Relaxed structures: LiInSeTe

Biaxial strain was applied to LiInSeTe in the (001) plane. Positive strain is tensile. Indices refer to the conventional cell of the ordered crystal (I212121). On the tetragonal axes of the simpler crystal in which Li and In aren't told apart, (001) is of the type {001}. The atoms and the rest of the lattice relaxed, so that the only stress is the imposed one.

LiInSeTe (I212121), relaxed in PBE (VASP):
{"group": "I2_12_12_1", "cell": {"a": 6.187, "b": 6.378, "c": 12.302}, "sites": [["In", "4c", 0, 0.25, 0.8781], ["Li", "4c", 0, 0.25, 0.3956], ["Se", "4b", 0.25, 0.0065, 0], ["Te", "4a", 0.2252, 0.5, 0.25]]}

LiInSeTe (I212121), -0.75% biaxial strain in the (001) plane, relaxed in PBE (VASP):
{"group": "I2_12_12_1", "cell": {"a": 6.141, "b": 6.33, "c": 12.408}, "sites": [["In", "4c", 0, 0.25, 0.878], ["Li", "4c", 0, 0.25, 0.3954], ["Se", "4b", 0.25, 0.0055, 0], ["Te", "4a", 0.2237, 0.5, 0.25]]}

LiInSeTe (I212121), +0.75% biaxial strain in the (001) plane, relaxed in PBE (VASP):
{"group": "I2_12_12_1", "cell": {"a": 6.234, "b": 6.426, "c": 12.194}, "sites": [["In", "4c", 0, 0.25, 0.8782], ["Li", "4c", 0, 0.25, 0.3958], ["Se", "4b", 0.25, 0.0076, 0], ["Te", "4a", 0.2268, 0.5, 0.25]]}

LiInSeTe (I212121), +1.5% biaxial strain in the (001) plane, relaxed in PBE (VASP):
{"group": "I2_12_12_1", "cell": {"a": 6.28, "b": 6.474, "c": 12.086}, "sites": [["In", "4c", 0, 0.25, 0.8783], ["Li", "4c", 0, 0.25, 0.3959], ["Se", "4b", 0.25, 0.0086, 0], ["Te", "4a", 0.2284, 0.5, 0.25]]}

LiInSeTe (I212121), +1.5% biaxial strain in the (001) plane, other dimensions held, relaxed in PBE (VASP):
{"group": "I2_12_12_1", "cell": {"a": 6.28, "b": 6.474, "c": 12.302}, "sites": [["In", "4c", 0, 0.25, 0.8786], ["Li", "4c", 0, 0.25, 0.3949], ["Se", "4b", 0.25, 0.0098, 0], ["Te", "4a", 0.2303, 0.5, 0.25]]}
